Relaxed structures: Mg2YPd3

In Mg2YPd3, one Y atom in 4 was replaced by Ca or La. All runs used one cell of 24 atoms, in which the atoms and the lattice relaxed.

Mg2YPd3 (P4/mmm), relaxed in r2SCAN:
{"group": "P4/mmm", "cell": {"a": 3.294, "c": 9.783}, "sites": [["Mg", "2g", 0, 0, 0.3454], ["Pd", "1d", 0.5, 0.5, 0.5], ["Pd", "2h", 0.5, 0.5, 0.1891], ["Y", "1a", 0, 0, 0]]}

Mg2YPd3 (P4/mmm), relaxed in PBEsol:
{"group": "P4/mmm", "cell": {"a": 3.293, "c": 9.606}, "sites": [["Mg", "2g", 0, 0, 0.3448], ["Pd", "1d", 0.5, 0.5, 0.5], ["Pd", "2h", 0.5, 0.5, 0.1867], ["Y", "1a", 0, 0, 0]]}

Mg2YPd3 (P4/mmm), relaxed in r2SCAN+D3(BJ)-ATM+SOC:
{"group": "P4/mmm", "cell": {"a": 3.274, "c": 9.771}, "sites": [["Mg", "2g", 0, 0, 0.3455], ["Pd", "1d", 0.5, 0.5, 0.5], ["Pd", "2h", 0.5, 0.5, 0.1898], ["Y", "1a", 0, 0, 0]]}

Mg2YPd3 (P4/mmm), relaxed in HSE06:
{"group": "P4/mmm", "cell": {"a": 3.316, "c": 9.757}, "sites": [["Mg", "2g", 0, 0, 0.3449], ["Pd", "1d", 0.5, 0.5, 0.5], ["Pd", "2h", 0.5, 0.5, 0.1876], ["Y", "1a", 0, 0, 0]]}

Mg2YPd3 (P4/mmm), relaxed in HSE12s:
{"group": "P4/mmm", "cell": {"a": 3.318, "c": 9.752}, "sites": [["Mg", "2g", 0, 0, 0.3451], ["Pd", "1d", 0.5, 0.5, 0.5], ["Pd", "2h", 0.5, 0.5, 0.1879], ["Y", "1a", 0, 0, 0]]}

Ca substituting for Y in Mg2YPd3 (P4/mmm), 1 in 4, relaxed in r2SCAN:
{"group": "I4/mmm", "cell": {"a": 6.558, "c": 19.675}, "sites": [["Ca", "2a", 0, 0, 0], ["Mg", "4e", 0, 0, 0.1712], ["Mg", "4e", 0, 0, 0.3268], ["Mg", "8g", 0, 0.5, 0.1726], ["Pd", "8f", 0.25, 0.25, 0.25], ["Pd", "16m", 0.2464, 0.2464, 0.4046], ["Y", "2b", 0, 0, 0.5], ["Y", "4c", 0, 0.5, 0]]}

Ca substituting for Y in Mg2YPd3 (P4/mmm), 1 in 4, relaxed in PBEsol:
{"group": "I4/mmm", "cell": {"a": 6.531, "c": 19.469}, "sites": [["Ca", "2a", 0, 0, 0], ["Mg", "4e", 0, 0, 0.1708], ["Mg", "4e", 0, 0, 0.327], ["Mg", "8g", 0, 0.5, 0.1723], ["Pd", "8f", 0.25, 0.25, 0.25], ["Pd", "16m", 0.2462, 0.2462, 0.4055], ["Y", "2b", 0, 0, 0.5], ["Y", "4c", 0, 0.5, 0]]}

Ca substituting for Y in Mg2YPd3 (P4/mmm), 1 in 4, relaxed in r2SCAN+D3(BJ)-ATM+SOC:
{"group": "I4/mmm", "cell": {"a": 6.527, "c": 19.603}, "sites": [["Ca", "2a", 0, 0, 0], ["Mg", "4e", 0, 0, 0.1713], ["Mg", "4e", 0, 0, 0.3268], ["Mg", "8g", 0, 0.5, 0.1727], ["Pd", "8f", 0.25, 0.25, 0.25], ["Pd", "16m", 0.2467, 0.2467, 0.4045], ["Y", "2b", 0, 0, 0.5], ["Y", "4c", 0, 0.5, 0]]}

Ca substituting for Y in Mg2YPd3 (P4/mmm), 1 in 4, relaxed in HSE06:
{"group": "I4/mmm", "cell": {"a": 6.582, "c": 19.739}, "sites": [["Ca", "2a", 0, 0, 0], ["Mg", "4e", 0, 0, 0.1711], ["Mg", "4e", 0, 0, 0.327], ["Mg", "8g", 0, 0.5, 0.1725], ["Pd", "8f", 0.25, 0.25, 0.25], ["Pd", "16m", 0.2459, 0.2459, 0.4049], ["Y", "2b", 0, 0, 0.5], ["Y", "4c", 0, 0.5, 0]]}

La substituting for Y in Mg2YPd3 (P4/mmm), 1 in 4, relaxed in r2SCAN:
{"group": "I4/mmm", "cell": {"a": 6.601, "c": 19.741}, "sites": [["La", "2a", 0, 0, 0], ["Mg", "4e", 0, 0, 0.1738], ["Mg", "4e", 0, 0, 0.3261], ["Mg", "8g", 0, 0.5, 0.173], ["Pd", "8f", 0.25, 0.25, 0.25], ["Pd", "16m", 0.2457, 0.2457, 0.4033], ["Y", "2b", 0, 0, 0.5], ["Y", "4c", 0, 0.5, 0]]}

La substituting for Y in Mg2YPd3 (P4/mmm), 1 in 4, relaxed in PBEsol:
{"group": "I4/mmm", "cell": {"a": 6.566, "c": 19.552}, "sites": [["La", "2a", 0, 0, 0], ["Mg", "4e", 0, 0, 0.1733], ["Mg", "4e", 0, 0, 0.3265], ["Mg", "8g", 0, 0.5, 0.1727], ["Pd", "8f", 0.25, 0.25, 0.25], ["Pd", "16m", 0.2461, 0.2461, 0.4043], ["Y", "2b", 0, 0, 0.5], ["Y", "4c", 0, 0.5, 0]]}

La substituting for Y in Mg2YPd3 (P4/mmm), 1 in 4, relaxed in r2SCAN+D3(BJ)-ATM+SOC:
{"group": "I4/mmm", "cell": {"a": 6.566, "c": 19.689}, "sites": [["La", "2a", 0, 0, 0], ["Mg", "4e", 0, 0, 0.1737], ["Mg", "4e", 0, 0, 0.326], ["Mg", "8g", 0, 0.5, 0.1731], ["Pd", "8f", 0.25, 0.25, 0.25], ["Pd", "16m", 0.2458, 0.2458, 0.403], ["Y", "2b", 0, 0, 0.5], ["Y", "4c", 0, 0.5, 0]]}

La substituting for Y in Mg2YPd3 (P4/mmm), 1 in 4, relaxed in HSE06:
{"group": "I4/mmm", "cell": {"a": 6.645, "c": 19.688}, "sites": [["La", "2a", 0, 0, 0], ["Mg", "4e", 0, 0, 0.1736], ["Mg", "4e", 0, 0, 0.3264], ["Mg", "8g", 0, 0.5, 0.1728], ["Pd", "8f", 0.25, 0.25, 0.25], ["Pd", "16m", 0.2457, 0.2457, 0.4039], ["Y", "2b", 0, 0, 0.5], ["Y", "4c", 0, 0.5, 0]]}

La substituting for Y in Mg2YPd3 (P4/mmm), 1 in 4, relaxed in HSE12s:
{"group": "I4/mmm", "cell": {"a": 6.646, "c": 19.702}, "sites": [["La", "2a", 0, 0, 0], ["Mg", "4e", 0, 0, 0.1737], ["Mg", "4e", 0, 0, 0.3263], ["Mg", "8g", 0, 0.5, 0.1729], ["Pd", "8f", 0.25, 0.25, 0.25], ["Pd", "16m", 0.2453, 0.2453, 0.4037], ["Y", "2b", 0, 0, 0.5], ["Y", "4c", 0, 0.5, 0]]}
